Tetragonal NaLi3Se2 from first principles

This crystal was modelled from NaLi3S2 (P-4m2) by replacing S by Se.

Method
r2SCAN: meta-GGA DFT (VASP), gave the structure
HSE06: hybrid DFT (VASP), at the r2SCAN geometry

Computing times, on virtual CPUs of a shared Intel Xeon server
Method | k-points | One run
r2SCAN (VASP) | 6×6×4 | not given
r2SCAN+D3(BJ) (GPAW) | 6×6×4 | 52 s on 2 CPUs
TASK (GPAW) | 6×6×4 | 57 s on 2 CPUs
HSE06 (VASP) | 3×3×2 | not given
DD-r2SCANH (VASP) | 3×3×2 | not given
HSE06+BSE (VASP) | 8×8×5 | not given
One run is the wall time to compute the 6-atom cell from scratch, at fixed geometry with those k-points, plus any analysis of its bands, orbitals and charges, which differs between methods. One run of DD-r2SCANH (VASP) leaves out the run for its permittivity. The time of a method with +BSE in its name includes its semilocal bands and screening, but not the run whose gap it borrows.

A mobility here is the drift mobility that phonons alone allow, with no impurities, defects or alloy disorder; a Hall mobility can be 0.6 to 2 times that. It is from the Boltzmann equation at the r2SCAN geometry, with bands fitted to a separate HSE06 run and spin–orbit coupling added. The phonons and couplings are PBEsol's, as the program for them takes no meta-GGA. The phonons are adjusted to match the speeds of sound and zone-centre vibrations of r2SCAN (VASP), and PBEsol's permittivity is lowered by a rule tuned to measured ones. In tests with r2SCAN the mobility was 0.7 to 1.2 times the highest measured one for the purest crystals (Si, Ge, GaAs and InP). Across 33 crystals this ratio was typically 1.3, as it was with PBEsol, and between 0.8 and 5 in four cases out of five. A change of under about 10% can be numerical. For electrons, two kinds of valley lie so close in energy that HSE06's usual error could change the mobility greatly.

Properties
Band gap (eV): r2SCAN gives 3.57, HSE06 gives 3.91
Formation energy (eV/atom): r2SCAN gives −1.370
Volume per atom (Å³): r2SCAN gives 19.95
Electron mobility at 300 K (mean over directions), in cm²/(V s): r2SCAN gives 94.6

In r2SCAN the gap is direct; the valence edge is mainly Se p. TASK in the program GPAW disagrees on the band gap, giving 4.89 eV. Excitons were added by the Bethe-Salpeter equation (HSE06+BSE, in VASP), on PBEsol bands moved rigidly to the gap of HSE06. The equation's k-mesh and limited bands can put its refractive index 5% off, or 10% near the absorption edge. HSE06's gap is often 1 to 3 eV too narrow in a wide-gap crystal, and about 1 eV in a thin film, which puts the excitons too low by as much, and an index up to 15% too high. In HSE06+BSE, the mean refractive index at 589 nm is 2.37.

Stability
At 0 K, r2SCAN finds no imaginary vibration at the zone centre.

Structure
The crystal is tetragonal (P-4m2). Its primitive cell in extended XYZ format, in Å:
6
Lattice="4.3922 0 0 0 4.3922 0 0 0 6.2059" pbc="T T T"
Li 2.196 2.196 0
Li 2.196 2.196 3.103
Li 0 0 3.103
Na 0 0 0
Se 0 2.196 1.666
Se 2.196 0 4.54